Relaxed structures: W2Mo

In W2Mo, every W atom was replaced by Al, Nb, Ru or Ta. Each began in the structure of W2Mo, and the atoms and the lattice relaxed within its symmetry.

Ru2Mo (P-3m1), unstable to distortion according to a learned potential, relaxed in PBEsol (VASP):
{"group": "P-3m1", "cell": {"a": 4.315, "c": 2.656}, "sites": [["Mo", "1a", 0, 0, 0], ["Ru", "2d", "1/3", "2/3", 0.2603]]}

Ta2Mo (P-3m1), held on the lattice of W2Mo, relaxed in PBEsol (VASP):
{"group": "P-3m1", "cell": {"a": 4.453, "c": 2.726}, "sites": [["Mo", "1a", 0, 0, 0], ["Ta", "2d", "1/3", "2/3", 0.3164]]}
